Relaxed structures: HfGa2F8

In HfGa2F8, every Ga atom was replaced by Al or In. Each began in the structure of HfGa2F8, and the atoms and the lattice relaxed within its symmetry.

HfGa2F8 (C2/m), relaxed in LDA (SIESTA):
{"group": "C2/m", "cell": {"a": 8.391, "b": 6.999, "c": 4.973, "beta": 97.43}, "sites": [["F", "4i", 0.1411, 0.5, 0.5952], ["F", "4i", 0.2023, 0, 0.8341], ["F", "8j", 0.0818, 0.2062, 0.2551], ["Ga", "4i", 0.0624, 0.5, 0.2268], ["Hf", "2a", 0, 0, 0]]}

HfAl2F8 (C2/m), relaxed in r2SCAN (VASP):
{"group": "C2/m", "cell": {"a": 8.328, "b": 6.784, "c": 5.133, "beta": 91.49}, "sites": [["Al", "4i", 0.0579, 0.5, 0.2332], ["F", "4i", 0.1309, 0.5, 0.572], ["F", "4i", 0.2161, 0, 0.8417], ["F", "8j", 0.0712, 0.2119, 0.2485], ["Hf", "2a", 0, 0, 0]]}

HfAl2F8 (C2/m), relaxed in LDA (SIESTA):
{"group": "C2/m", "cell": {"a": 8.21, "b": 6.74, "c": 5.036, "beta": 93.59}, "sites": [["Al", "4i", 0.06, 0.5, 0.2348], ["F", "4i", 0.1346, 0.5, 0.5829], ["F", "4i", 0.2118, 0, 0.8329], ["F", "8j", 0.0769, 0.2106, 0.2544], ["Hf", "2a", 0, 0, 0]]}

HfIn2F8 (C2/m), relaxed in r2SCAN (VASP):
{"group": "C2/m", "cell": {"a": 8.985, "b": 7.417, "c": 5.721, "beta": 91.35}, "sites": [["F", "4i", 0.1382, 0.5, 0.5589], ["F", "4i", 0.2002, 0, 0.8573], ["F", "8j", 0.0668, 0.1932, 0.2222], ["Hf", "2a", 0, 0, 0], ["In", "4i", 0.0571, 0.5, 0.22]]}

HfIn2F8 (C2/m), relaxed in LDA (SIESTA):
{"group": "C2/m", "cell": {"a": 8.771, "b": 7.324, "c": 5.538, "beta": 95.31}, "sites": [["F", "4i", 0.1427, 0.5, 0.5852], ["F", "4i", 0.1887, 0, 0.8296], ["F", "8j", 0.0851, 0.1933, 0.2247], ["Hf", "2a", 0, 0, 0], ["In", "4i", 0.0655, 0.5, 0.2256]]}

HfAl2F8 (C2/m), held on the lattice of HfGa2F8, relaxed in PBEsol (GPAW) (doubtful):
{"group": "C2/m", "cell": {"a": 8.584, "b": 7.091, "c": 5.177, "beta": 93.43}, "sites": [["Al", "4i", 0.0597, 0.5, 0.2335], ["F", "4i", 0.1296, 0.5, 0.5729], ["F", "4i", 0.213, 0, 0.8481], ["F", "8j", 0.0689, 0.2131, 0.2417], ["Hf", "2a", 0, 0, 0]]}

HfAl2F8 (C2/m), held on the lattice of HfGa2F8, relaxed in r2SCAN (VASP):
{"group": "C2/m", "cell": {"a": 8.519, "b": 7.074, "c": 5.079, "beta": 95.28}, "sites": [["Al", "4i", 0.0645, 0.5, 0.2355], ["F", "4i", 0.1301, 0.5, 0.5803], ["F", "4i", 0.2098, 0, 0.8405], ["F", "8j", 0.0736, 0.2129, 0.2446], ["Hf", "2a", 0, 0, 0]]}

HfAl2F8 (C2/m), held on the lattice of HfGa2F8, relaxed in LDA (SIESTA):
{"group": "C2/m", "cell": {"a": 8.389, "b": 6.999, "c": 4.972, "beta": 97.48}, "sites": [["Al", "4i", 0.0675, 0.5, 0.2382], ["F", "4i", 0.134, 0.5, 0.5954], ["F", "4i", 0.2047, 0, 0.8302], ["F", "8j", 0.0799, 0.2123, 0.2513], ["Hf", "2a", 0, 0, 0]]}
